Computed properties of ZnPbPSb (I212121)

This crystal was derived from ZnSnPAs (I212121; itself made from ZnSnP2 by substitution) by replacing As by Sb, then replacing Sn by Pb.

The geometry is from PBEsol (GPAW, 550 eV cutoff) under symmetry constraints. Values from PBE (our DFT code) follow a separate relaxation.

Computing times, on virtual CPUs of a shared Intel Xeon (Granite Rapids) server
Method | k-points | One run
PBEsol (GPAW) | 9×9×9 | not given
PBE (our DFT code) | 9×9×9 | 1.9 min on 2 CPUs
r2SCAN+rVV10+SOC (our DFT code) | 9×9×9 | 16 min on 4 CPUs
One run is the wall time to compute the 8-atom cell from scratch, at fixed geometry with those k-points, plus any analysis of its bands, orbitals and charges, which differs between methods.

The density of states is a broadened average over interpolated bands, and can be 20% or more from the value at the Fermi level itself. The orbitals' densities at the program's own Fermi level add up to more than the PBEsol density of states. Two such values in three are over 10% too low, and some by half. The formation energy's elemental references include orthorhombic P.

The crystal is orthorhombic (I212121). Its primitive cell in JSON:
{"lattice_angstrom": [[-2.9828, 2.9911, 6.1678], [2.9828, -2.9911, 6.1678], [2.9828, 2.9911, -6.1678]], "species": ["P", "P", "Zn", "Zn", "Sb", "Sb", "Pb", "Pb"], "fractional": [[0.976, 0.75, 0.726], [0.524, 0.25, 0.774], [0.8497, 0.5997, 0.25], [0.6503, 0.9003, 0.75], [0.75, 0.9361, 0.1861], [0.25, 0.5639, 0.3139], [0.3718, 0.1218, 0.25], [0.1282, 0.3782, 0.75]]}

Formation energy (eV/atom): PBEsol gives 0.081, PBE gives 0.045
Volume per atom (Å³): PBEsol gives 27.51, PBE gives 29.12
Density of states at E_F (states/eV per atom): PBEsol gives 0.13, PBE gives 0.16

It has no band gap in PBEsol. The machine-learned potential SevenNet-l3i5 has no result, as it relaxes the crystal to another structure.

In PBEsol it is unstable against its elements.